Relaxed structures: SiGe5N8

One point defect at a time was put into SiGe5N8: Ge vacancy (site 2 of 2); O interstitial. The perfect cell has 28 atoms. Its lattice was held, and the atoms relaxed.

A neutral Ge vacancy (site 2 of 2) in SiGe5N8 (I-4), 28-atom cell, spin-polarized, relaxed in r2SCAN (VASP):
{"group": "P-4", "cell": {"a": 6.771, "c": 6.712}, "sites": [["Ge", "1a", 0, 0, 0], ["Ge", "4h", 0.1313, 0.2536, 0.6243], ["Ge", "4h", 0.2506, 0.6293, 0.8751], ["N", "4h", 0.0304, 0.7836, 0.843], ["N", "4h", 0.0316, 0.7081, 0.404], ["N", "4h", 0.2178, 0.4818, 0.1092], ["N", "4h", 0.274, 0.4815, 0.6482], ["Si", "2g", 0, 0.5, 0.2532]]}

A neutral Ge vacancy (site 2 of 2) in SiGe5N8 (I-4), 28-atom cell, spin-polarized, relaxed in PBE (VASP):
{"group": "P-4", "cell": {"a": 6.83, "c": 6.767}, "sites": [["Ge", "1a", 0, 0, 0], ["Ge", "4h", 0.1319, 0.2559, 0.6248], ["Ge", "4h", 0.2504, 0.6276, 0.8732], ["N", "4h", 0.0313, 0.7844, 0.8424], ["N", "4h", 0.0324, 0.7078, 0.404], ["N", "4h", 0.2169, 0.4806, 0.1085], ["N", "4h", 0.2767, 0.481, 0.6475], ["Si", "2g", 0, 0.5, 0.253]]}

A neutral O interstitial in SiGe5N8 (I-4), 28-atom cell, relaxed in PBE (VASP):
29
Lattice="0 -6.7675 0 0 0 6.8304 -6.8304 0 0" pbc="T T T"
Ge -1.666 -2.629 0.034
N -6.525 -6.696 0.231
N -0.111 -3.595 0.203
Ge -3.41 -5.145 0.828
N -4.968 -1.821 1.46
N -1.868 -1.466 1.478
Ge -0.787 -6.755 1.733
Ge -5.917 -3.384 1.718
N -1.866 -5.21 1.897
N -4.932 -4.934 1.89
Ge -3.436 -1.579 2.449
Si -1.785 -4.004 3.15
N -0.232 -3.222 3.173
N -6.643 -0.185 3.296
Ge -5.102 -5.921 3.445
N -3.269 -3.109 3.397
N -3.55 -0.148 3.605
Ge -6.807 -1.741 4.301
O -2.063 -4.532 4.692
N -5.26 -4.847 4.927
Ge -4.142 -3.37 5.068
Ge -2.611 -0.214 5.206
N -1.531 -1.68 5.305
N -1.437 -5.589 5.35
N -5.269 -1.871 5.353
Ge -6.665 -5.151 6.086
N -3.723 -6.697 6.659
N -3.27 -3.553 6.725
Si -5.14 -0.923 6.826
